Relaxed structures: In4Ga4SSe7

One point defect at a time was put into In4Ga4SSe7: Ga vacancy (site 1 of 4); Se vacancy (site 7 of 7); Se interstitial. The perfect cell has 32 atoms. Its lattice was held, and the atoms relaxed.

In4Ga4SSe7 (started in P1), relaxed in r2SCAN+rVV10:
{"group": "Cm", "cell": {"a": 33.483, "b": 3.866, "c": 6.709, "beta": 101.16}, "sites": [["Ga", "2a", 0.2126, 0.5, 0.0654], ["Ga", "2a", 0.2882, 0.5, 0.1384], ["Ga", "2a", 0.4584, 0, 0.4507], ["Ga", "2a", 0.4591, 0.5, 0.9527], ["In", "2a", 0.0381, 0.5, 0.5264], ["In", "2a", 0.0387, 0, 0.0313], ["In", "2a", 0.2087, 0, 0.5434], ["In", "2a", 0.2918, 0, 0.6246], ["S", "2a", 0.0741, 0, 0.3977], ["Se", "2a", 0.0794, 0.5, 0.9002], ["Se", "2a", 0.1699, 0.5, 0.3264], ["Se", "2a", 0.1778, 0, 0.8743], ["Se", "2a", 0.3233, 0, 0.0149], ["Se", "2a", 0.3307, 0.5, 0.4825], ["Se", "2a", 0.4247, 0.5, 0.2509], ["Se", "2a", 0.4251, 0, 0.7536]]}

A neutral Ga vacancy (site 1 of 4) in In4Ga4SSe7 (P1), 32-atom cell, relaxed in r2SCAN+D3(BJ):
31
Lattice="0 7.7323 0 1.2789 3.8662 -6.5889 -16.7644 -1.9331 0.0454" pbc="T T T"
Ga -14.063 5.75 -6.372
Ga -14.072 9.703 -6.37
Se -1.597 9.662 -5.893
Se -4.875 3.868 -5.74
Se -4.871 7.733 -5.736
Se -1.106 5.799 -5.385
Se -13.167 3.859 -5.236
Se -13.284 7.727 -5.049
In -9.03 3.863 -4.091
In -9.023 7.737 -4.081
In -6.34 3.863 -3.559
In -6.333 7.738 -3.554
In -0.757 1.937 -3.422
Ga -14.916 7.732 -3.167
Se -10.513 1.934 -3.142
Se -10.504 5.799 -3.143
In 0.102 5.807 -2.996
S -1.756 4.003 -2.443
S -1.765 7.608 -2.442
Se -5.294 1.937 -2.128
Se -14.489 2.165 -2.078
Se -14.497 5.557 -2.084
Se -5.313 5.798 -2.137
Ga -9.516 1.935 -0.888
Ga -9.516 5.799 -0.885
Ga -7.067 1.937 -0.408
Ga -7.069 5.799 -0.409
Se -10.842 0.001 -0.072
Se -10.847 3.867 -0.062
In -1.197 -0.037 -0.007
In -1.193 3.9 -0.007

A neutral Ga vacancy (site 1 of 4) in In4Ga4SSe7 (P1), 32-atom cell, relaxed in rVV10:
31
Lattice="0 7.9198 0 1.3105 3.9599 -6.7437 -16.6498 -1.98 0.1492" pbc="T T T"
Ga -13.892 5.879 -6.419
Ga -13.905 9.937 -6.414
Se -1.602 9.893 -6.02
Se -4.72 3.965 -5.833
Se -4.716 7.926 -5.828
Se -1.159 5.939 -5.512
Se -12.998 3.947 -5.223
Se -13.114 7.908 -5.058
In -8.964 3.959 -4.149
In -8.961 7.929 -4.143
In -6.219 3.959 -3.607
In -6.215 7.93 -3.603
In -0.775 1.981 -3.483
Se -10.475 1.985 -3.173
Se -10.463 5.943 -3.175
In 0.089 5.947 -3.069
Ga -14.774 7.913 -3.111
S -1.803 4.094 -2.496
S -1.814 7.795 -2.494
Se -5.169 1.987 -2.136
Se -5.194 5.943 -2.147
Se -14.301 2.217 -2.009
Se -14.313 5.679 -2.016
Ga -9.481 1.984 -0.854
Ga -9.482 5.945 -0.852
Ga -6.978 1.988 -0.364
Ga -6.983 5.943 -0.369
Se -10.845 0.005 -0.028
In -1.23 -0.023 -0.008
Se -10.85 3.964 -0.021
In -1.224 3.976 -0.009

A neutral Ga vacancy (site 1 of 4) in In4Ga4SSe7 (P1), 32-atom cell, relaxed in r2SCAN+rVV10:
31
Lattice="0 7.7328 0 1.2789 3.8664 -6.5858 -16.7413 -1.9332 0.05" pbc="T T T"
Ga -14.042 5.752 -6.364
Ga -14.048 9.702 -6.361
Se -1.602 9.663 -5.893
Se -4.859 3.869 -5.733
Se -4.856 7.734 -5.729
Se -1.109 5.8 -5.385
Se -13.15 3.86 -5.221
Se -13.257 7.726 -5.042
In -9.017 3.863 -4.086
In -9.012 7.738 -4.076
In -6.326 3.863 -3.552
In -6.321 7.739 -3.548
In -0.758 1.936 -3.422
Ga -14.894 7.731 -3.162
Se -10.506 1.935 -3.141
Se -10.494 5.799 -3.141
In 0.105 5.807 -2.997
S -1.76 4.003 -2.447
S -1.766 7.605 -2.443
Se -5.277 1.937 -2.122
Se -14.464 2.166 -2.073
Se -14.47 5.557 -2.078
Se -5.297 5.799 -2.132
Ga -9.505 1.936 -0.886
Ga -9.504 5.8 -0.882
Ga -7.055 1.937 -0.404
Ga -7.056 5.799 -0.406
Se -10.833 0.002 -0.071
Se -10.837 3.867 -0.06
In -1.197 -0.038 -0.006
In -1.196 3.902 -0.01

A neutral Se vacancy (site 7 of 7) in In4Ga4SSe7 (P1), 32-atom cell, relaxed in r2SCAN+D3(BJ):
31
Lattice="0 7.7323 0 1.2789 3.8662 -6.5889 -16.7644 -1.9331 0.0454" pbc="T T T"
Ga -6.106 5.798 -6.563
Ga -14.2 5.802 -6.282
Ga -14.194 9.663 -6.285
Se -1.538 5.798 -5.999
Se -1.53 9.668 -5.97
Se -4.828 3.886 -5.819
Se -4.828 7.711 -5.819
Se -13.332 3.867 -4.97
Se -13.32 7.732 -4.97
In -8.783 3.835 -4.005
In -8.782 7.762 -4.005
In -0.626 1.935 -3.514
In -0.664 5.799 -3.525
In -6.054 3.453 -3.421
In -6.053 8.145 -3.421
Se -10.329 5.799 -3.171
Se -10.42 1.932 -3.128
Ga -14.821 0.001 -2.974
Ga -14.846 3.866 -2.983
S -2.017 3.855 -2.661
S -2.015 7.744 -2.662
Se -5.306 5.799 -2.233
Se -13.958 1.94 -1.666
Se -13.953 5.793 -1.673
Ga -9.488 5.799 -0.876
Ga -9.699 1.932 -0.831
Ga -7.037 5.799 -0.505
In -1.279 3.87 -0.254
In -1.275 7.73 -0.255
Se -10.846 -0.059 0.029
Se -10.844 3.924 0.03

A neutral Se vacancy (site 7 of 7) in In4Ga4SSe7 (P1), 32-atom cell, relaxed in rVV10 (doubtful: it relaxed to a cell whose proportions differ from the given one's by over 8%):
31
Lattice="0 7.9198 0 1.3105 3.9599 -6.7437 -16.6498 -1.98 0.1492" pbc="T T T"
Ga -14.034 5.945 -6.328
Ga -14.024 9.897 -6.332
Se -1.563 5.938 -6.142
Se -1.55 9.903 -6.103
Se -4.693 3.986 -5.914
Se -4.694 7.892 -5.915
Se -13.147 3.962 -4.984
Se -13.132 7.92 -4.983
In -8.704 3.92 -4.046
In -8.704 7.958 -4.045
In -0.638 1.982 -3.592
In -0.688 5.94 -3.606
In -5.904 3.539 -3.44
In -5.904 8.339 -3.44
Se -10.399 1.979 -3.161
Se -10.285 5.939 -3.202
Ga -14.667 0.001 -2.937
Ga -14.699 3.962 -2.949
S -2.053 3.945 -2.72
S -2.051 7.937 -2.721
Se -5.178 5.939 -2.218
Se -13.787 1.99 -1.601
Se -13.775 5.932 -1.611
Ga -9.693 1.979 -0.809
Ga -9.455 5.939 -0.847
Ga -6.958 5.939 -0.458
In -1.303 -0.001 -0.262
In -1.311 3.963 -0.259
Se -10.843 -0.063 0.087
Ga -7.323 1.979 0.061
Se -10.84 4.021 0.088

A neutral Se vacancy (site 7 of 7) in In4Ga4SSe7 (P1), 32-atom cell, relaxed in r2SCAN+rVV10:
31
Lattice="0 7.7328 0 1.2789 3.8664 -6.5858 -16.7413 -1.9332 0.05" pbc="T T T"
Ga -6.091 5.799 -6.554
Se -9.555 7.791 -6.552
Ga -14.178 5.803 -6.276
Ga -14.172 9.663 -6.28
Se -1.543 5.798 -6.002
Se -1.535 9.668 -5.97
Se -4.811 3.886 -5.808
Se -4.811 7.713 -5.808
Se -13.307 3.867 -4.965
Se -13.295 7.733 -4.964
In -8.768 3.838 -4
In -8.768 7.761 -3.999
In -0.627 1.934 -3.515
In -0.667 5.799 -3.528
In -6.04 3.456 -3.411
In -6.04 8.143 -3.411
Se -10.32 5.799 -3.167
Se -10.407 1.933 -3.126
Ga -14.799 0.001 -2.969
Ga -14.825 3.866 -2.979
S -2.024 3.855 -2.665
S -2.022 7.745 -2.665
Se -5.287 5.799 -2.223
Se -13.933 1.941 -1.662
Se -13.928 5.793 -1.67
Ga -9.475 5.8 -0.872
Ga -9.684 1.933 -0.828
Ga -7.023 5.8 -0.497
In -1.281 3.87 -0.257
In -1.277 7.73 -0.259
Se -10.835 -0.058 0.033

A neutral Se interstitial in In4Ga4SSe7 (P1), 32-atom cell, relaxed in r2SCAN+D3(BJ):
33
Lattice="0 7.7323 0 1.2789 3.8662 -6.5889 -16.7644 -1.9331 0.0454" pbc="T T T"
Ga -14.053 5.826 -6.157
Se 1.149 10.948 -6.165
Ga -13.415 1.92 -6.097
Se -1.677 6.1 -5.883
Se -1.87 9.557 -5.914
Se -4.808 3.873 -5.745
Se -4.869 7.716 -5.735
Se -13.005 3.955 -4.839
Se -12.894 7.592 -4.786
In -8.914 3.826 -4.072
In -8.95 7.731 -4.062
In -0.487 2.007 -3.625
In -6.242 3.844 -3.56
In -0.494 5.913 -3.52
In -6.288 7.736 -3.546
Se -10.435 1.927 -3.123
Se -10.351 5.763 -3.108
Ga -14.673 3.915 -2.95
Ga -14.66 7.692 -2.975
S -2.096 7.819 -2.941
S -1.738 3.942 -2.591
Se -5.25 1.919 -2.108
Se -5.275 5.794 -2.132
Se -13.616 5.804 -1.677
Se -13.926 1.946 -1.64
Ga -9.464 1.915 -0.866
Ga -9.433 5.79 -0.847
In -2.346 0.117 -0.528
Ga -7.04 1.927 -0.402
Ga -7.019 5.794 -0.384
In -1.166 4.063 -0.137
Se -10.78 -0.017 -0.04
Se -10.768 3.856 -0.039

A neutral Se interstitial in In4Ga4SSe7 (P1), 32-atom cell, relaxed in rVV10:
33
Lattice="0 7.9198 0 1.3105 3.9599 -6.7437 -16.6498 -1.98 0.1492" pbc="T T T"
Se 1.183 11.175 -6.291
Ga -13.242 1.988 -6.16
Ga -13.874 5.978 -6.229
Se -1.871 9.798 -6.056
Se -1.666 6.249 -6.024
Se -4.68 3.966 -5.825
Se -4.75 7.897 -5.811
Se -12.827 4.06 -4.868
Se -12.708 7.789 -4.817
In -8.853 3.909 -4.117
In -8.897 7.916 -4.105
In -0.502 2.071 -3.701
In -6.138 3.927 -3.595
In -0.5 6.045 -3.599
In -6.194 7.917 -3.578
Se -10.397 1.972 -3.132
Se -10.3 5.894 -3.118
Ga -14.507 7.901 -2.951
S -2.11 8.008 -3.011
Ga -14.518 4.008 -2.92
S -1.789 4.045 -2.664
Se -5.16 1.957 -2.101
Se -5.183 5.926 -2.131
Se -13.732 2.003 -1.587
Se -13.453 5.957 -1.628
Ga -9.442 1.957 -0.812
Ga -9.405 5.926 -0.793
In -2.344 0.129 -0.547
Ga -6.979 1.97 -0.34
Ga -6.953 5.931 -0.325
In -1.18 4.164 -0.168
Se -10.787 -0.022 0.022
Se -10.775 3.947 0.022

A neutral Se interstitial in In4Ga4SSe7 (P1), 32-atom cell, relaxed in r2SCAN+rVV10:
33
Lattice="0 7.7328 0 1.2789 3.8664 -6.5858 -16.7413 -1.9332 0.05" pbc="T T T"
Ga -14.028 5.83 -6.153
Se 1.147 10.96 -6.152
Ga -13.39 1.924 -6.089
Se -1.679 6.103 -5.883
Se -1.869 9.558 -5.913
Se -4.795 3.872 -5.738
Se -4.858 7.714 -5.727
Se -12.975 3.961 -4.833
Se -12.866 7.596 -4.783
In -8.904 3.824 -4.066
In -8.938 7.731 -4.054
In -0.487 2.006 -3.623
In -6.233 3.84 -3.554
In -0.492 5.912 -3.524
In -6.277 7.734 -3.538
Se -10.427 1.926 -3.118
Se -10.342 5.763 -3.104
Ga -14.636 7.693 -2.972
Ga -14.648 3.917 -2.947
S -2.099 7.817 -2.945
S -1.743 3.943 -2.594
Se -5.236 1.916 -2.103
Se -5.261 5.79 -2.127
Se -13.59 5.806 -1.672
Se -13.898 1.947 -1.637
Ga -9.454 1.914 -0.862
Ga -9.422 5.789 -0.842
In -2.348 0.117 -0.531
Ga -7.029 1.925 -0.398
Ga -7.008 5.793 -0.38
In -1.165 4.064 -0.139
Se -10.774 -0.018 -0.037
Se -10.761 3.855 -0.035
